Relaxed structures: ZrSn2S2Se4

In a sheet of ZrSn2S2Se4, one Se atom in 12 (site 4 of 4) was replaced by P or As. All runs used one cell of 27 atoms, in which the atoms and the in-plane lattice relaxed.

A sheet of ZrSn2S2Se4, relaxed in r2SCAN:
27
Lattice="2.1071 -11.1154 0 8.6697 7.4009 0 0 0 16.3377" pbc="T T F"
Se 6.515 -4.522 6.527
Se 5.813 -0.817 6.527
Se 5.111 2.888 6.527
Se 3.491 -7.015 6.58
Se 2.788 -3.31 6.58
Se 2.086 0.395 6.58
Se 9.421 -2.052 6.703
Se 8.719 1.653 6.703
Se 8.016 5.358 6.703
Sn 4.324 -4.938 8.047
Sn 3.621 -1.233 8.047
Sn 2.919 2.472 8.047
Sn 7.188 -2.476 8.14
Sn 6.485 1.229 8.14
Sn 5.783 4.935 8.14
Zr 1.412 -7.409 8.39
Zr 0.709 -3.704 8.39
Zr 0.007 0.001 8.39
S 5.678 -6.6 9.5
S 4.976 -2.895 9.5
S 4.273 0.81 9.5
S 2.897 -9.047 9.646
S 2.195 -5.341 9.646
S 1.492 -1.636 9.646
Se 8.503 -4.145 9.811
Se 7.801 -0.44 9.811
Se 7.099 3.265 9.811

A sheet of ZrSn2S2Se4, relaxed in PBEsol:
27
Lattice="2.0857 -11.0028 0 8.5824 7.326 0 0 0 16.3377" pbc="T T F"
Se 6.461 -4.474 6.462
Se 5.766 -0.807 6.462
Se 5.071 2.861 6.462
Se 3.379 -6.958 6.589
Se 2.684 -3.291 6.589
Se 1.988 0.377 6.589
Se 9.383 -2.021 6.737
Se 8.687 1.647 6.737
Se 7.992 5.314 6.737
Sn 4.288 -4.886 7.994
Sn 3.592 -1.219 7.994
Sn 2.897 2.449 7.994
Sn 7.131 -2.448 8.094
Sn 6.436 1.22 8.094
Sn 5.741 4.888 8.094
Zr 10.662 -3.678 8.493
Zr 9.967 -0.01 8.493
Zr 9.272 3.657 8.493
S 5.631 -6.531 9.461
S 4.936 -2.864 9.461
S 4.241 0.804 9.461
S 2.892 -8.95 9.69
S 2.197 -5.283 9.69
S 1.501 -1.615 9.69
Se 8.38 -4.11 9.823
Se 7.685 -0.443 9.823
Se 6.99 3.225 9.823

P substituting for Se (site 4 of 4) in a sheet of ZrSn2S2Se4, 1 in 12, relaxed in r2SCAN:
27
Lattice="2.0712 -10.9261 0 8.8109 7.3296 0 0 0 16.3377" pbc="T T F"
Se 6.507 -4.425 6.464
Se 5.817 -0.784 6.464
P 5.34 2.899 6.479
Se 3.437 -6.927 6.622
Se 2.779 -3.246 6.625
Se 2.044 0.42 6.622
Se 9.515 -1.969 6.695
Se 8.874 1.677 6.705
Se 8.181 5.329 6.705
Sn 3.235 2.5 7.815
Sn 4.373 -4.838 8.068
Sn 7.243 -2.4 8.071
Sn 3.679 -1.181 8.068
Sn 6.557 1.295 8.082
Sn 5.886 4.837 8.082
Zr 1.424 -7.296 8.482
Zr 0.036 0.027 8.482
Zr 9.485 3.685 8.454
S 5.672 -6.505 9.483
S 5.057 -2.814 9.502
S 4.278 0.845 9.483
S 2.219 -5.233 9.687
Se 8.529 -4.092 9.746
S 1.531 -1.602 9.687
Se 7.821 -0.354 9.746
S 2.612 -8.937 9.845
Se 7.263 3.263 9.867

P substituting for Se (site 4 of 4) in a sheet of ZrSn2S2Se4, 1 in 12, relaxed in PBEsol:
27
Lattice="2.0476 -10.8016 0 8.714 7.2467 0 0 0 16.3377" pbc="T T F"
Se 6.436 -4.387 6.406
Se 5.749 -0.763 6.406
P 5.309 2.871 6.447
Se 3.317 -6.871 6.619
Se 2.668 -3.224 6.632
Se 1.938 0.407 6.619
Se 9.461 -1.937 6.719
Se 8.826 1.67 6.731
Se 8.143 5.276 6.731
Sn 3.191 2.47 7.78
Sn 4.328 -4.781 8.022
Sn 7.171 -2.371 8.013
Sn 3.642 -1.168 8.022
Sn 6.491 1.28 8.066
Sn 5.826 4.785 8.066
Zr 9.366 3.64 8.534
Zr 1.409 -7.201 8.556
Zr 0.041 0.016 8.556
S 5.602 -6.431 9.46
S 5.023 -2.778 9.468
S 4.225 0.834 9.46
S 2.217 -5.162 9.727
Se 8.417 -4.04 9.746
S 1.539 -1.586 9.727
Se 7.719 -0.361 9.746
S 2.643 -8.824 9.877
Se 7.157 3.222 9.895

As substituting for Se (site 4 of 4) in a sheet of ZrSn2S2Se4, 1 in 12, relaxed in r2SCAN:
27
Lattice="2.075 -10.9462 0 8.8095 7.3397 0 0 0 16.3377" pbc="T T F"
As 5.369 2.908 6.354
Se 6.532 -4.449 6.466
Se 5.834 -0.767 6.466
Se 3.423 -6.924 6.602
Se 2.79 -3.251 6.614
Se 2.034 0.399 6.602
Se 9.503 -1.978 6.712
Se 8.855 1.682 6.737
Se 8.165 5.324 6.737
Sn 3.192 2.495 7.764
Sn 4.359 -4.851 8.041
Sn 3.665 -1.187 8.041
Sn 7.259 -2.404 8.104
Sn 6.579 1.289 8.167
Sn 5.903 4.857 8.167
Zr 2.102 -10.918 8.47
Zr 1.419 -7.313 8.47
Zr 9.485 3.688 8.459
S 5.673 -6.536 9.454
S 5.061 -2.82 9.48
S 4.271 0.861 9.454
S 2.236 -5.244 9.673
S 1.545 -1.599 9.673
S 2.629 -8.951 9.827
Se 8.531 -4.083 9.792
Se 7.828 -0.376 9.792
Se 7.256 3.265 9.912

As substituting for Se (site 4 of 4) in a sheet of ZrSn2S2Se4, 1 in 12, relaxed in PBEsol:
27
Lattice="2.0494 -10.8112 0 8.7206 7.253 0 0 0 16.3377" pbc="T T F"
As 5.355 2.882 6.335
Se 6.46 -4.402 6.409
Se 5.767 -0.747 6.409
Se 3.302 -6.867 6.601
Se 2.678 -3.226 6.63
Se 1.926 0.392 6.601
Se 9.443 -1.943 6.734
Se 8.823 1.679 6.752
Se 8.142 5.27 6.752
Sn 3.159 2.465 7.737
Sn 4.32 -4.791 7.997
Sn 7.179 -2.372 8.041
Sn 3.633 -1.168 7.997
Sn 6.514 1.275 8.141
Sn 5.845 4.801 8.141
Zr 1.405 -7.208 8.547
Zr 0.036 0.015 8.547
Zr 9.368 3.643 8.544
S 5.598 -6.451 9.437
S 4.215 0.845 9.437
S 5.026 -2.781 9.452
S 2.225 -5.168 9.718
S 1.546 -1.584 9.718
S 2.676 -8.826 9.846
Se 8.426 -4.022 9.785
Se 7.736 -0.38 9.785
Se 7.161 3.224 9.938
